Relaxed structures: MoVS4

In MoVS4, one V atom in 4 was replaced by Sc, Cr or Fe. All runs used one cell of 24 atoms, in which the atoms and the lattice relaxed.

Sc substituting for V in MoVS4 (P-6m2), 1 in 4, relaxed in PBE+D3(BJ):
{"group": "P-6m2", "cell": {"a": 6.367, "c": 11.833}, "sites": [["Mo", "1e", "2/3", "1/3", 0], ["Mo", "3j", 0.1667, 0.3334, 0], ["S", "2g", 0, 0, 0.1311], ["S", "2i", "2/3", "1/3", 0.3794], ["S", "6n", 0.176, 0.352, 0.3699], ["S", "6n", 0.5002, 0.0004, 0.1311], ["Sc", "1b", 0, 0, 0.5], ["V", "3k", 0.0139, 0.507, 0.5]]}

Fe substituting for V in MoVS4 (P-6m2), 1 in 4, spin-polarized, relaxed in PBE+D3(BJ):
{"group": "P-6m2", "cell": {"a": 6.245, "c": 11.816}, "sites": [["Fe", "1b", 0, 0, 0.5], ["Mo", "1e", "2/3", "1/3", 0], ["Mo", "3j", 0.1666, 0.3332, 0], ["S", "2g", 0, 0, 0.1331], ["S", "2i", "2/3", "1/3", 0.3739], ["S", "6n", 0.0001, 0.5, 0.1332], ["S", "6n", 0.1636, 0.3273, 0.3781], ["V", "3k", 0.5016, 0.0031, 0.5]]}
